Relaxed structures: NaRhS2

In NaRhS2, every Na atom was replaced by Li, K, Rb or Ag. Each began in the structure of NaRhS2, and the atoms and the lattice relaxed within its symmetry.

NaRhS2 (P-3m1), relaxed in SG4 (VASP):
{"group": "P-3m1", "cell": {"a": 3.58, "c": 6.291}, "sites": [["Na", "1a", 0, 0, 0], ["Rh", "1b", 0, 0, 0.5], ["S", "2d", "1/3", "2/3", 0.3155]]}

NaRhS2 (P-3m1), relaxed in vdW-DF-cx (SIESTA):
{"group": "P-3m1", "cell": {"a": 3.601, "c": 6.371}, "sites": [["Na", "1a", 0, 0, 0], ["Rh", "1b", 0, 0, 0.5], ["S", "2d", "1/3", "2/3", 0.3123]]}

LiRhS2 (P-3m1), relaxed in r2SCAN+D3(BJ)-ATM (our DFT code):
{"group": "P-3m1", "cell": {"a": 3.55, "c": 5.655}, "sites": [["Li", "1a", 0, 0, 0], ["Rh", "1b", 0, 0, 0.5], ["S", "2d", "1/3", "2/3", 0.2834]]}

LiRhS2 (P-3m1), relaxed in vdW-DF-cx (SIESTA):
{"group": "P-3m1", "cell": {"a": 3.565, "c": 5.696}, "sites": [["Li", "1a", 0, 0, 0], ["Rh", "1b", 0, 0, 0.5], ["S", "2d", "1/3", "2/3", 0.2857]]}

KRhS2 (P-3m1), relaxed in r2SCAN+D3(BJ)-ATM (our DFT code):
{"group": "P-3m1", "cell": {"a": 3.642, "c": 6.952}, "sites": [["K", "1a", 0, 0, 0], ["Rh", "1b", 0, 0, 0.5], ["S", "2d", "1/3", "2/3", 0.3315]]}

KRhS2 (P-3m1), relaxed in vdW-DF-cx (SIESTA):
{"group": "P-3m1", "cell": {"a": 3.653, "c": 6.935}, "sites": [["K", "1a", 0, 0, 0], ["Rh", "1b", 0, 0, 0.5], ["S", "2d", "1/3", "2/3", 0.3321]]}

RbRhS2 (P-3m1), relaxed in PBEsol (our DFT code):
{"group": "P-3m1", "cell": {"a": 3.665, "c": 7.136}, "sites": [["Rb", "1a", 0, 0, 0], ["Rh", "1b", 0, 0, 0.5], ["S", "2d", "1/3", "2/3", 0.3437]]}

RbRhS2 (P-3m1), relaxed in r2SCAN+D3(BJ)-ATM (our DFT code):
{"group": "P-3m1", "cell": {"a": 3.665, "c": 7.256}, "sites": [["Rb", "1a", 0, 0, 0], ["Rh", "1b", 0, 0, 0.5], ["S", "2d", "1/3", "2/3", 0.3403]]}

RbRhS2 (P-3m1), relaxed in vdW-DF-cx (SIESTA):
{"group": "P-3m1", "cell": {"a": 3.678, "c": 7.203}, "sites": [["Rb", "1a", 0, 0, 0], ["Rh", "1b", 0, 0, 0.5], ["S", "2d", "1/3", "2/3", 0.3405]]}

AgRhS2 (P-3m1), relaxed in PBEsol (our DFT code):
{"group": "P-3m1", "cell": {"a": 3.608, "c": 5.875}, "sites": [["Ag", "1a", 0, 0, 0], ["Rh", "1b", 0, 0, 0.5], ["S", "2d", "1/3", "2/3", 0.3019]]}

AgRhS2 (P-3m1), relaxed in SG4 (VASP):
{"group": "P-3m1", "cell": {"a": 3.592, "c": 5.887}, "sites": [["Ag", "1a", 0, 0, 0], ["Rh", "1b", 0, 0, 0.5], ["S", "2d", "1/3", "2/3", 0.302]]}

AgRhS2 (P-3m1), relaxed in r2SCAN+D3(BJ)-ATM (our DFT code):
{"group": "P-3m1", "cell": {"a": 3.584, "c": 6.11}, "sites": [["Ag", "1a", 0, 0, 0], ["Rh", "1b", 0, 0, 0.5], ["S", "2d", "1/3", "2/3", 0.3016]]}

AgRhS2 (P-3m1), relaxed in vdW-DF-cx (SIESTA):
{"group": "P-3m1", "cell": {"a": 3.589, "c": 6.082}, "sites": [["Ag", "1a", 0, 0, 0], ["Rh", "1b", 0, 0, 0.5], ["S", "2d", "1/3", "2/3", 0.3009]]}

AgRhS2 (P-3m1), held on the lattice of NaRhS2, relaxed in r2SCAN (our DFT code):
{"group": "P-3m1", "cell": {"a": 3.6, "c": 6.336}, "sites": [["Ag", "1a", 0, 0, 0], ["Rh", "1b", 0, 0, 0.5], ["S", "2d", "1/3", "2/3", 0.3068]]}

AgRhS2 (P-3m1), held on the lattice of NaRhS2, relaxed in PBEsol (our DFT code):
{"group": "P-3m1", "cell": {"a": 3.59, "c": 6.287}, "sites": [["Ag", "1a", 0, 0, 0], ["Rh", "1b", 0, 0, 0.5], ["S", "2d", "1/3", "2/3", 0.309]]}

AgRhS2 (P-3m1), held on the lattice of NaRhS2, relaxed in r2SCAN+D3(BJ)-ATM (our DFT code):
{"group": "P-3m1", "cell": {"a": 3.587, "c": 6.288}, "sites": [["Ag", "1a", 0, 0, 0], ["Rh", "1b", 0, 0, 0.5], ["S", "2d", "1/3", "2/3", 0.3051]]}

AgRhS2 (P-3m1), held on the lattice of NaRhS2, relaxed in vdW-DF-cx (SIESTA):
{"group": "P-3m1", "cell": {"a": 3.601, "c": 6.371}, "sites": [["Ag", "1a", 0, 0, 0], ["Rh", "1b", 0, 0, 0.5], ["S", "2d", "1/3", "2/3", 0.307]]}
